Relaxed structures: BaTiO3

In BaTiO3, one Ti atom in 6 was replaced by As, Se or Ir. All runs used one cell of 30 atoms, in which the atoms and the lattice relaxed.

As substituting for Ti in BaTiO3 (Amm2), 1 in 6, spin-polarized, relaxed in PBEsol:
30
Lattice="-3.9395 -0.0015 5.7325 -3.9395 0.0015 -5.7325 0 -8.5524 2.8685" pbc="T T T"
Ba -3.911 0.001 -5.638
O -3.958 -5.682 -2.937
Ba -3.934 -2.849 -2.824
O -3.944 0 -2.85
Ti -5.909 0 -2.71
O -5.909 -1.409 -1.495
O -1.97 -1.352 -1.464
O -3.927 -2.869 -0.072
Ba -3.927 -5.701 0.044
Ti -5.909 -2.881 0.094
Ti -1.97 -2.863 0.146
Ba -3.968 0 0.094
As -1.97 -8.549 0.221
O -5.909 -4.282 1.337
O -5.909 -1.541 1.323
O -5.909 -7.161 1.372
O -1.97 -7.181 1.403
O -1.97 -4.244 1.36
O -1.97 -1.459 1.381
O -3.921 -5.683 2.795
Ba -3.945 -2.85 2.909
O -3.935 -0.001 2.883
Ti -5.909 -5.653 2.96
Ti -1.97 -5.706 3.016
O -5.909 -7.01 4.18
O -5.909 -4.265 4.208
O -1.97 -4.316 4.225
O -1.97 -7.099 4.254
O -3.951 -2.871 5.661
Ba -3.952 -5.703 5.776

As substituting for Ti in BaTiO3 (Amm2), 1 in 6, spin-polarized, relaxed in r2SCAN (doubtful):
30
Lattice="-3.9398 0.0024 5.8381 -3.9398 -0.0024 -5.8381 0 -8.677 2.9154" pbc="T T T"
Ba -3.897 -0.002 -5.699
O -3.967 -5.762 -3.016
Ba -3.932 -2.887 -2.875
O -3.931 -0.002 -2.9
Ti -5.91 -0.001 -2.711
O -5.91 -1.411 -1.537
O -1.97 -1.348 -1.498
O -3.921 -2.919 -0.096
Ba -3.919 -5.79 0.044
Ti -5.91 -2.945 0.109
Ba -3.983 0.001 0.139
Ti -1.97 -2.908 0.173
As -1.97 -8.674 0.297
O -5.91 -4.346 1.334
O -5.91 -1.611 1.305
O -5.91 -7.288 1.38
O -1.97 -7.316 1.417
O -1.97 -4.29 1.366
O -1.97 -1.502 1.39
O -3.912 -5.759 2.822
O -3.949 0.001 2.938
Ti -5.91 -5.715 3.023
Ba -3.948 -2.884 2.964
Ti -1.97 -5.78 3.1
O -5.91 -7.065 4.211
O -1.97 -7.178 4.318
O -1.97 -4.388 4.286
O -5.91 -4.33 4.254
O -3.958 -2.916 5.742
Ba -3.961 -5.787 5.882

Se substituting for Ti in BaTiO3 (Amm2), 1 in 6, relaxed in PBEsol:
30
Lattice="-4.0051 -0.0038 5.7123 -4.0546 0.0007 -5.7451 0.0089 -8.5327 2.8676" pbc="T T T"
O -4.148 -5.648 -2.902
Ba -4.01 -2.827 -2.854
O -4.263 -0.005 -2.85
Ba -3.969 -8.53 -2.696
O -6.136 -1.431 -1.492
O -2 -1.308 -1.433
O -4.064 -2.875 -0.115
Ba -3.998 -5.701 0.009
Ti -5.954 -2.869 0.041
Ti -6.023 -8.53 0.156
Ti -1.961 -2.878 0.153
Se -1.876 -8.519 0.271
O -6.069 -4.289 1.286
O -6.039 -1.57 1.276
O -1.991 -7.177 1.432
O -6.126 -7.125 1.378
O -2.053 -4.266 1.355
O -2.11 -1.465 1.384
O -4.047 -5.664 2.757
Ba -4.06 -8.523 2.946
Ti -5.946 -5.62 2.905
Ba -4.002 -2.865 2.893
Ti -1.95 -5.681 3.026
O -6.044 -6.935 4.129
O -2.057 -4.291 4.213
O -6.043 -4.204 4.165
O -2.086 -7.08 4.261
O -4.105 -2.862 5.695
O -4.112 -8.525 5.796
Ba -3.992 -5.652 5.767

Se substituting for Ti in BaTiO3 (Amm2), 1 in 6, relaxed in r2SCAN:
30
Lattice="-4.0531 -0.0013 5.7609 -4.1232 -0.0038 -5.8079 0.0118 -8.5994 2.8903" pbc="T T T"
O -4.253 -5.692 -2.939
Ba -4.058 -2.846 -2.901
O -4.363 -0.012 -2.883
Ba -4.01 -8.6 -2.71
O -6.235 -1.445 -1.523
O -2.025 -1.298 -1.45
O -4.134 -2.905 -0.135
Ba -4.042 -5.758 -0.014
Ti -6.002 -2.904 0.028
Ti -6.107 -8.602 0.159
Ti -1.978 -2.905 0.168
Se -1.875 -8.585 0.312
O -6.12 -1.612 1.25
O -6.152 -4.33 1.27
O -2.013 -7.253 1.435
O -6.221 -7.194 1.365
O -2.092 -4.301 1.356
O -2.154 -1.49 1.388
O -4.113 -5.706 2.766
Ti -5.989 -5.649 2.917
Ba -4.047 -2.884 2.918
Ba -4.122 -8.588 2.974
Ti -1.961 -5.716 3.063
O -6.127 -6.963 4.123
O -2.09 -4.326 4.243
O -6.122 -4.232 4.172
O -2.123 -7.125 4.285
Ba -4.033 -5.689 5.818
O -4.194 -2.884 5.751
O -4.19 -8.589 5.866

Se substituting for Ti in BaTiO3 (Amm2), 1 in 6, relaxed in HSE06:
30
Lattice="-4.048 0 5.7508 -4.1297 -0.0064 -5.8059 0.0134 -8.5781 2.8843" pbc="T T T"
O -4.276 -5.679 -2.94
Ba -4.053 -2.844 -2.903
O -4.38 -0.016 -2.888
Ba -4.005 -8.58 -2.704
O -6.242 -1.442 -1.53
O -2.026 -1.287 -1.457
O -4.141 -2.902 -0.149
Ba -4.037 -5.745 -0.019
Ti -5.987 -2.901 0.023
Ti -6.105 -8.583 0.162
Ti -1.976 -2.899 0.172
Se -1.868 -8.564 0.314
O -6.117 -1.617 1.231
O -6.15 -4.322 1.253
O -2.099 -4.291 1.342
O -6.224 -7.183 1.352
O -2.012 -7.244 1.422
O -2.164 -1.495 1.377
O -4.116 -5.69 2.753
Ti -5.972 -5.631 2.911
Ba -4.037 -2.878 2.92
Ba -4.118 -8.566 2.973
Ti -1.959 -5.7 3.065
O -6.125 -6.937 4.1
O -6.117 -4.221 4.147
O -2.094 -4.314 4.232
O -2.128 -7.1 4.271
O -4.207 -2.877 5.745
Ba -4.019 -5.668 5.819
O -4.197 -8.566 5.857

Se substituting for Ti in BaTiO3 (Amm2), 1 in 6, relaxed in HISS:
30
Lattice="-4.0263 -0.0042 5.7262 -4.0868 -0.0009 -5.7666 0.0094 -8.5489 2.8756" pbc="T T T"
O -4.222 -5.659 -2.913
Ba -4.026 -2.831 -2.879
O -4.345 -0.011 -2.842
Ba -3.969 -8.546 -2.667
Ti -6.073 -0.004 -2.707
O -6.191 -1.436 -1.503
O -1.998 -1.271 -1.442
O -4.099 -2.885 -0.132
Ba -4.014 -5.721 -0.01
Ti -5.962 -2.882 0.03
Ti -1.968 -2.891 0.164
Se -1.851 -8.532 0.329
O -6.063 -1.619 1.243
O -6.101 -4.302 1.265
O -2.072 -4.27 1.343
O -6.18 -7.154 1.369
O -1.987 -7.225 1.427
O -2.138 -1.485 1.379
O -4.079 -5.674 2.749
Ti -5.952 -5.62 2.899
Ba -4.02 -2.874 2.899
Ba -4.096 -8.539 2.964
Ti -1.955 -5.685 3.045
O -6.07 -6.901 4.1
O -6.075 -4.204 4.149
O -2.074 -4.311 4.213
O -2.108 -7.08 4.259
O -4.169 -2.868 5.721
O -4.176 -8.54 5.846
Ba -4.006 -5.653 5.782

Ir substituting for Ti in BaTiO3 (Amm2), 1 in 6, spin-polarized, relaxed in PBEsol:
30
Lattice="-3.9715 0.0001 5.6185 -3.9715 -0.0001 -5.6185 0 -8.4246 2.8092" pbc="T T T"
Ba -3.972 -8.422 -2.805
O -3.974 -5.607 -2.802
Ba -3.97 -2.812 -2.804
O -4.002 -0.002 -2.808
Ir -1.986 -0.002 -2.808
O -5.957 -1.418 -1.399
O -1.986 -1.396 -1.405
Ti -5.957 -8.408 0.016
Ba -3.969 -5.608 0.005
Ti -5.957 -2.787 -0.018
O -3.973 -2.823 -0.005
Ti -1.986 -2.818 0.044
O -5.957 -7.032 1.41
O -1.986 -7.004 1.425
O -5.957 -4.238 1.419
O -1.986 -4.191 1.395
O -5.957 -1.425 1.387
O -1.986 -1.411 1.391
Ba -3.971 -8.422 2.814
Ti -5.957 -5.578 2.799
O -3.969 -5.607 2.816
Ti -1.986 -5.636 2.831
Ba -3.973 -2.812 2.815
O -3.941 -0.002 2.81
O -5.957 -7.031 4.219
O -1.986 -7.012 4.212
O -5.957 -4.221 4.208
O -1.986 -4.215 4.215
Ba -3.974 -5.608 5.624
O -3.97 -2.823 5.613

Ir substituting for Ti in BaTiO3 (Amm2), 1 in 6, spin-polarized, relaxed in r2SCAN:
30
Lattice="-3.981 -0.0014 5.6912 -3.981 0.0014 -5.6912 0 -8.5243 2.8477" pbc="T T T"
O -3.971 -5.674 -2.849
Ba -3.98 -2.846 -2.808
O -5.972 -1.383 -1.477
O -1.991 -1.394 -1.458
O -3.994 -8.514 -0.024
Ba -3.975 -5.682 0.036
O -3.982 -2.841 -0.033
Ba -3.967 -0.01 0.01
Ba -0.014 -0.01 0.01
Ti -5.972 -8.521 0.11
Ti -5.972 -2.884 0.071
Ti -1.991 -2.836 0.117
O -5.972 -7.128 1.387
O -5.972 -4.261 1.394
O -1.991 -4.207 1.377
O -5.972 -1.468 1.374
O -1.991 -1.442 1.38
O -1.991 -7.066 1.46
O -3.991 -5.675 2.842
Ir -5.972 -0.003 2.836
Ti -5.972 -5.656 2.929
Ti -1.991 -5.747 2.917
Ba -3.982 -2.848 2.883
O -5.972 -7.097 4.243
O -1.991 -7.07 4.245
O -5.972 -4.297 4.221
O -1.991 -4.267 4.257
O -3.968 -8.515 5.667
Ba -3.987 -5.683 5.727
O -3.98 -2.842 5.659

Ir substituting for Ti in BaTiO3 (Amm2), 1 in 6, spin-polarized, relaxed in HSE06:
30
Lattice="-3.9562 -0.0252 5.7002 -3.9562 0.0252 -5.7002 0 -8.5359 2.8879" pbc="T T T"
O -3.939 -5.66 -2.833
Ba -3.952 -2.838 -2.784
Ti -5.934 0.009 -2.72
O -5.934 -1.351 -1.503
O -1.978 -1.364 -1.488
O -3.974 -8.5 -0.009
O -3.955 -2.838 -0.033
Ba -3.935 -0.021 0.01
Ba -0.021 -0.021 0.01
Ba -3.951 -5.691 0.08
Ti -5.934 -2.909 0.119
Ti -1.978 -2.85 0.156
O -5.934 -7.132 1.414
O -5.934 -4.243 1.392
O -1.978 -4.196 1.382
O -5.934 -1.477 1.37
O -1.978 -1.45 1.372
O -1.978 -7.069 1.5
Ir -5.934 -0.014 2.839
O -3.973 -5.685 2.867
Ba -3.96 -2.863 2.916
Ti -1.978 -5.775 2.974
Ti -5.934 -5.699 3.003
O -5.934 -4.325 4.239
O -5.934 -7.108 4.273
O -1.978 -7.068 4.267
O -1.978 -4.288 4.273
O -3.939 -8.525 5.691
O -3.958 -2.863 5.667
Ba -3.961 -5.716 5.781

Ir substituting for Ti in BaTiO3 (Amm2), 1 in 6, spin-polarized, relaxed in HISS:
30
Lattice="-3.948 0.0008 5.6641 -3.948 -0.0008 -5.6641 0 -8.4733 2.8308" pbc="T T T"
O -3.932 -5.643 -2.841
Ba -3.949 -2.829 -2.788
O -5.922 -1.364 -1.484
O -1.974 -1.384 -1.462
O -3.962 -8.46 -0.037
Ba -3.941 -5.651 0.043
O -3.951 -2.825 -0.037
Ba -3.93 -0.009 0.011
Ba -0.018 -0.009 0.011
Ti -5.922 -8.465 0.125
Ti -5.922 -2.871 0.093
Ti -1.974 -2.812 0.129
O -5.922 -7.097 1.366
O -5.922 -4.224 1.375
O -1.974 -4.174 1.358
O -5.922 -1.465 1.358
O -1.974 -1.443 1.359
O -1.974 -7.021 1.457
O -3.964 -5.642 2.823
Ir -5.922 -0.004 2.827
Ti -1.974 -5.713 2.915
Ti -5.922 -5.624 2.941
Ba -3.947 -2.828 2.876
O -5.922 -7.053 4.217
O -1.974 -7.018 4.213
O -5.922 -4.286 4.188
O -1.974 -4.25 4.223
O -3.934 -8.46 5.628
O -3.945 -2.824 5.627
Ba -3.955 -5.65 5.708
